Relaxed structures: La2Mn2O3Se2

Films of La2Mn2O3Se2 with (100) faces were cut to different thicknesses. Each has the bulk's composition, and bare surfaces. The in-plane lattice was held at the bulk's, and all atoms relaxed.

La2Mn2O3Se2 (I4/mmm), spin-polarized, not the ground state, relaxed in PBEsol:
{"group": "I4/mmm", "cell": {"a": 4.031, "c": 18.703}, "sites": [["La", "4e", 0, 0, 0.1846], ["Mn", "4c", 0, 0.5, 0], ["O", "2a", 0, 0, 0], ["O", "4d", 0, 0.5, 0.25], ["Se", "4e", 0, 0, 0.4033]]}

La2Mn2O3Se2 (I4/mmm), spin-polarized, not the ground state, relaxed in r2SCAN:
{"group": "I4/mmm", "cell": {"a": 4.151, "c": 18.978}, "sites": [["La", "4e", 0, 0, 0.1872], ["Mn", "4c", 0, 0.5, 0], ["O", "2a", 0, 0, 0], ["O", "4d", 0, 0.5, 0.25], ["Se", "4e", 0, 0, 0.4007]]}

The (100) surface of La2Mn2O3Se2 (I4/mmm), 4.0 Å film, spin-polarized, not the ground state, relaxed in PBEsol:
18
Lattice="18.705 0 0 0 4.0305 0 0 0 15.0152" pbc="T T F"
Mn 0 0 5.426
Se 1.756 2.015 5.435
Se 16.949 2.015 5.435
O 5.409 0 6.843
O 13.296 0 6.843
La 3.19 0 7.349
La 15.515 0 7.349
Mn 0 2.015 7.434
O 9.353 2.015 7.449
O 0 0 7.567
Mn 9.353 0 7.582
La 6.162 2.015 7.666
La 12.543 2.015 7.666
O 3.944 2.015 8.172
O 14.762 2.015 8.172
Se 7.596 0 9.58
Se 11.109 0 9.58
Mn 9.353 2.015 9.589

The (100) surface of La2Mn2O3Se2 (I4/mmm), 4.0 Å film, spin-polarized, not the ground state, relaxed in r2SCAN:
18
Lattice="18.9785 0 0 0 4.1507 0 0 0 15.0152" pbc="T T F"
Mn 0 0 5.43
Se 1.792 2.075 5.439
Se 17.186 2.075 5.439
O 5.489 0 6.866
O 13.49 0 6.866
La 3.269 0 7.328
La 15.71 0 7.328
Mn 0 2.075 7.427
O 9.489 2.075 7.462
O 0 0 7.553
Mn 9.489 0 7.588
La 6.221 2.075 7.687
La 12.758 2.075 7.687
O 4 2.075 8.15
O 14.978 2.075 8.15
Se 7.697 0 9.576
Se 11.282 0 9.576
Mn 9.489 2.075 9.585

The (100) surface of La2Mn2O3Se2 (I4/mmm), 6.0 Å film, spin-polarized, not the ground state, relaxed in PBEsol:
27
Lattice="18.705 0 0 0 4.0305 0 0 0 17.0305" pbc="T T F"
Mn 0 0 6.513
O 4.883 0 6.522
Mn 9.353 0 6.451
O 13.822 0 6.522
O 9.353 2.015 6.458
Se 1.697 2.015 6.594
La 5.868 2.015 6.617
La 12.837 2.015 6.617
Se 17.008 2.015 6.594
O 0 0 8.515
La 3.368 0 8.515
Se 7.517 0 8.515
Se 11.188 0 8.515
La 15.337 0 8.515
Mn 0 2.015 8.515
O 4.653 2.015 8.515
Mn 9.353 2.015 8.515
O 14.052 2.015 8.515
Se 1.697 2.015 10.437
La 5.868 2.015 10.414
La 12.837 2.015 10.414
Se 17.008 2.015 10.437
Mn 0 0 10.518
O 4.883 0 10.509
O 13.822 0 10.509
Mn 9.353 0 10.579
O 9.353 2.015 10.573

The (100) surface of La2Mn2O3Se2 (I4/mmm), 6.0 Å film, spin-polarized, not the ground state, relaxed in r2SCAN:
27
Lattice="18.9785 0 0 0 4.1507 0 0 0 17.0305" pbc="T T F"
Mn 0 0 6.401
Se 1.797 2.075 6.441
Se 17.182 2.075 6.441
O 4.752 0 6.536
Mn 9.489 0 6.51
O 14.226 0 6.536
O 9.489 2.075 6.471
La 5.574 2.075 6.571
La 13.405 2.075 6.571
O 0 0 8.515
La 3.145 0 8.515
Se 7.56 0 8.515
Se 11.419 0 8.515
La 15.833 0 8.515
Mn 0 2.075 8.515
O 4.508 2.075 8.515
Mn 9.489 2.075 8.515
O 14.471 2.075 8.515
O 4.752 0 10.494
Mn 9.489 0 10.521
O 14.226 0 10.494
La 5.574 2.075 10.459
La 13.405 2.075 10.459
Mn 0 0 10.63
Se 1.797 2.075 10.589
O 9.489 2.075 10.56
Se 17.182 2.075 10.589

The (100) surface of La2Mn2O3Se2 (I4/mmm), 8.1 Å film, spin-polarized, not the ground state, relaxed in PBEsol:
36
Lattice="18.705 0 0 0 4.0305 0 0 0 19.0457" pbc="T T F"
Mn 0 0 6.362
Se 1.693 2.015 6.452
Se 17.012 2.015 6.452
O 5.38 0 6.569
O 13.325 0 6.569
La 6.425 2.015 6.871
O 9.353 2.015 6.874
La 12.28 2.015 6.871
Mn 9.353 0 7.022
La 3.668 0 8.202
La 15.037 0 8.202
Mn 0 2.015 8.343
O 0 0 8.358
O 4.856 2.015 8.519
O 13.849 2.015 8.519
Se 7.606 0 8.947
Se 11.099 0 8.947
Mn 9.353 2.015 8.853
Se 1.747 2.015 10.098
Se 16.958 2.015 10.098
Mn 0 0 10.193
O 4.497 0 10.527
O 14.208 0 10.527
Mn 9.353 0 10.702
O 9.353 2.015 10.687
La 5.684 2.015 10.844
La 13.021 2.015 10.844
Mn 0 2.015 12.023
O 0 0 12.172
La 2.928 0 12.175
La 15.777 0 12.175
O 3.973 2.015 12.476
O 14.732 2.015 12.476
Se 7.66 0 12.594
Se 11.045 0 12.594
Mn 9.353 2.015 12.683
